Relaxed structures: RuSn2

In RuSn2, a fraction x of the Ru atoms was replaced by Rh. Every composition used one cell of 12 atoms with 4 of these sites, and the atoms and the lattice relaxed.

RuSn2 (I4/mcm), relaxed in TM (VASP):
{"group": "I4/mcm", "cell": {"a": 6.369, "c": 5.687}, "sites": [["Ru", "4a", 0, 0, 0.25], ["Sn", "8h", 0.1611, 0.3389, 0]]}

Ru3RhSn8 (P422), relaxed in TM (VASP):
{"group": "P422", "cell": {"a": 6.38, "c": 5.673}, "sites": [["Rh", "1b", 0, 0, 0.5], ["Ru", "1a", 0, 0, 0], ["Ru", "1c", 0.5, 0.5, 0], ["Ru", "1d", 0.5, 0.5, 0.5], ["Sn", "8p", 0.1611, 0.3397, 0.7502]]}

Ru3RhSn8 (P422), relaxed in HSE06 (our DFT code):
{"group": "P422", "cell": {"a": 6.361, "c": 5.724}, "sites": [["Rh", "1b", 0, 0, 0.5], ["Ru", "1a", 0, 0, 0], ["Ru", "1c", 0.5, 0.5, 0], ["Ru", "1d", 0.5, 0.5, 0.5], ["Sn", "8p", 0.1652, 0.3378, 0.7513]]}

RuRhSn4 (I422), relaxed in r2SCAN (our DFT code):
{"group": "I422", "cell": {"a": 6.413, "c": 5.726}, "sites": [["Rh", "2a", 0, 0, 0], ["Ru", "2b", 0, 0, 0.5], ["Sn", "8j", 0.1625, 0.3375, 0.75]]}

RuRhSn4 (I422), relaxed in PBEsol (our DFT code):
{"group": "I422", "cell": {"a": 6.385, "c": 5.675}, "sites": [["Rh", "2a", 0, 0, 0], ["Ru", "2b", 0, 0, 0.5], ["Sn", "8j", 0.1622, 0.3378, 0.75]]}

RuRhSn4 (I422), relaxed in TM (VASP):
{"group": "I422", "cell": {"a": 6.389, "c": 5.659}, "sites": [["Rh", "2a", 0, 0, 0], ["Ru", "2b", 0, 0, 0.5], ["Sn", "8j", 0.1607, 0.3393, 0.75]]}

RuRhSn4 (I422), relaxed in r2SCAN+D3(BJ) (our DFT code):
{"group": "I422", "cell": {"a": 6.381, "c": 5.695}, "sites": [["Rh", "2a", 0, 0, 0], ["Ru", "2b", 0, 0, 0.5], ["Sn", "8j", 0.1623, 0.3377, 0.75]]}

RuRhSn4 (I422), relaxed in HSE06 (our DFT code):
{"group": "I422", "cell": {"a": 6.383, "c": 5.691}, "sites": [["Rh", "2a", 0, 0, 0], ["Ru", "2b", 0, 0, 0.5], ["Sn", "8j", 0.163, 0.337, 0.75]]}

RuRh3Sn8 (P422), relaxed in PBEsol (our DFT code):
{"group": "P422", "cell": {"a": 6.4, "c": 5.66}, "sites": [["Rh", "1b", 0, 0, 0.5], ["Rh", "1c", 0.5, 0.5, 0], ["Rh", "1d", 0.5, 0.5, 0.5], ["Ru", "1a", 0, 0, 0], ["Sn", "8p", 0.1608, 0.3363, 0.7514]]}

RuRh3Sn8 (P422), relaxed in TM (VASP):
{"group": "P422", "cell": {"a": 6.399, "c": 5.644}, "sites": [["Rh", "1b", 0, 0, 0.5], ["Rh", "1c", 0.5, 0.5, 0], ["Rh", "1d", 0.5, 0.5, 0.5], ["Ru", "1a", 0, 0, 0], ["Sn", "8p", 0.16, 0.3389, 0.7504]]}

RuRh3Sn8 (P422), relaxed in HSE06 (our DFT code):
{"group": "P422", "cell": {"a": 6.398, "c": 5.677}, "sites": [["Rh", "1b", 0, 0, 0.5], ["Rh", "1c", 0.5, 0.5, 0], ["Rh", "1d", 0.5, 0.5, 0.5], ["Ru", "1a", 0, 0, 0], ["Sn", "8p", 0.1609, 0.3354, 0.7519]]}

RhSn2 (I4/mcm), relaxed in TM (VASP):
{"group": "I4/mcm", "cell": {"a": 6.406, "c": 5.642}, "sites": [["Rh", "4a", 0, 0, 0.25], ["Sn", "8h", 0.1606, 0.3394, 0]]}

RhSn2 (I4/mcm), relaxed in r2SCAN+D3(BJ) (our DFT code):
{"group": "I4/mcm", "cell": {"a": 6.399, "c": 5.675}, "sites": [["Rh", "4a", 0, 0, 0.25], ["Sn", "8h", 0.162, 0.338, 0]]}
